Relaxed structures: HfZr5C5

One point defect at a time was put into HfZr5C5: Zr vacancy (site 3 of 3); N interstitial. The perfect cell has 33 atoms. Its lattice was held, and the atoms relaxed.

A neutral Zr vacancy (site 3 of 3) in HfZr5C5 (P-1), 33-atom cell, relaxed in r2SCAN:
32
Lattice="-3.137 -2.3482 -6.3161 2.1114 4.6965 -6.3168 5.2484 -7.0447 -0.0006" pbc="T T T"
Zr 2.133 -2.355 -11.644
Zr 0.15 0.015 -10.562
C -0.142 2.343 -10.429
Zr 3.131 -4.703 -9.451
C 1.063 -4.68 -8.389
C 1.087 -0.003 -8.42
Zr 0.948 2.34 -8.419
Zr 0.931 -2.35 -8.321
C -1.115 -2.338 -7.513
C 4.221 -4.706 -7.36
C 4.233 0.007 -7.372
Zr 4.244 -2.343 -7.312
Zr -0.998 -0.049 -7.249
C 2.238 -2.34 -6.367
C 2.139 -7.074 -6.315
Hf 2.109 -4.676 -6.299
Hf -3.096 -2.353 -6.305
Hf 2.124 -0.014 -6.319
C 2.144 2.377 -6.304
Zr 5.265 -4.687 -5.347
C 5.243 -2.346 -5.27
C 0.009 0.122 -5.252
C 0.017 -4.815 -5.22
Zr 3.29 -7.078 -4.262
Zr 3.227 -2.342 -4.275
C 3.111 -4.683 -4.205
C 3.121 -0.013 -4.214
Zr 1.049 -4.643 -3.195
Zr 1.051 -0.058 -3.22
C 4.208 -7.057 -2.143
Zr 4.102 -4.687 -2.081
Zr 2.136 -2.304 -0.929

A neutral Zr vacancy (site 3 of 3) in HfZr5C5 (P-1), 33-atom cell, relaxed in PBEsol:
32
Lattice="-3.108 -2.3276 -6.2616 2.0943 4.655 -6.2634 5.2025 -6.9827 -0.0019" pbc="T T T"
Zr 2.117 -2.337 -11.54
Zr 0.142 0.015 -10.469
C -0.124 2.326 -10.348
Zr 3.105 -4.662 -9.371
C 1.052 -4.642 -8.325
Zr 0.933 -2.328 -8.26
C 1.075 -0.002 -8.348
Zr 0.952 2.32 -8.342
C -1.094 -2.321 -7.439
C 4.185 -4.664 -7.299
Zr 4.205 -2.323 -7.258
C 4.194 0.008 -7.31
Zr -0.99 -0.043 -7.199
C 2.12 -7.007 -6.262
Hf -3.074 -2.331 -6.253
C 2.205 -2.321 -6.305
Hf 2.106 -0.01 -6.265
C 2.124 2.352 -6.255
Hf 2.093 -4.639 -6.247
Zr 5.22 -4.644 -5.296
C 0.017 -4.756 -5.18
C 5.199 -2.327 -5.228
C 0.012 0.106 -5.208
Zr 3.254 -7.014 -4.227
C 3.093 -4.646 -4.172
Zr 3.193 -2.324 -4.235
C 3.102 -0.009 -4.175
Zr 1.042 -4.612 -3.163
Zr 1.04 -0.05 -3.192
C 4.172 -6.993 -2.117
Zr 4.073 -4.649 -2.063
Zr 2.119 -2.287 -0.924

A neutral N interstitial in HfZr5C5 (P-1), 33-atom cell, relaxed in r2SCAN:
34
Lattice="-3.137 -2.3482 -6.3161 2.1114 4.6965 -6.3168 5.2484 -7.0447 -0.0006" pbc="T T T"
Zr 2.1 -2.343 -11.655
Zr 0.113 -0.013 -10.572
C -0.007 2.348 -10.523
Zr 3.167 -4.696 -9.475
C 1.093 -4.696 -8.427
Zr 0.973 -2.335 -8.378
C 1.079 -0.007 -8.425
Zr 1.024 2.349 -8.427
C 4.216 -4.698 -7.354
C -1.033 -2.344 -7.385
C 4.222 0 -7.371
Zr 4.229 -2.354 -7.286
Zr -1.014 -0.005 -7.295
Hf 2.118 -9.385 -6.303
C 2.111 -7.045 -6.317
Hf 2.105 -4.704 -6.33
C 2.115 -2.347 -6.324
Hf 2.111 0 -6.317
C 2.108 2.347 -6.309
Zr 5.242 -4.691 -5.348
Zr 0.026 -2.357 -5.274
C 5.256 -2.347 -5.28
C 0.001 0 -5.263
C 0.007 -4.701 -5.248
Zr 3.241 -7.031 -4.243
C 3.149 -4.701 -4.204
Zr 3.199 -2.349 -4.207
C 3.144 0.007 -4.209
Zr 1.057 -4.582 -3.16
N 1.056 -2.348 -3.158
Zr 1.054 -0.114 -3.156
C 4.211 -7.04 -2.113
Zr 4.119 -4.71 -2.075
Zr 2.085 -2.339 -1.043

A neutral N interstitial in HfZr5C5 (P-1), 33-atom cell, relaxed in PBEsol:
34
Lattice="-3.108 -2.3276 -6.2616 2.0943 4.655 -6.2634 5.2025 -6.9827 -0.0019" pbc="T T T"
Zr 2.085 -2.324 -11.551
Zr 0.109 -0.012 -10.48
C -0.003 2.327 -10.434
Zr 3.142 -4.655 -9.395
C 1.083 -4.655 -8.355
C 1.068 -0.007 -8.353
Zr 1.024 2.328 -8.356
Zr 0.972 -2.316 -8.309
C 4.18 -4.657 -7.292
C -1.021 -2.322 -7.322
C 4.187 -0.001 -7.309
Zr 4.194 -2.334 -7.232
Zr -1.004 -0.004 -7.237
Hf 2.1 -9.303 -6.252
C 2.094 -6.983 -6.264
Hf 2.088 -4.662 -6.275
C 2.099 -2.326 -6.271
Hf 2.094 0 -6.263
C 2.09 2.326 -6.256
Zr 5.197 -4.649 -5.297
C 0.007 -4.661 -5.203
Zr 0.026 -2.336 -5.224
C 5.211 -2.326 -5.237
C 0.001 0.001 -5.218
Zr 3.208 -6.971 -4.206
C 3.126 -4.661 -4.171
Zr 3.164 -2.328 -4.171
C 3.121 0.007 -4.174
Zr 1.049 -4.549 -3.133
N 1.047 -2.328 -3.132
Zr 1.046 -0.107 -3.13
C 4.171 -6.977 -2.094
Zr 4.089 -4.667 -2.06
Zr 2.068 -2.319 -1.039
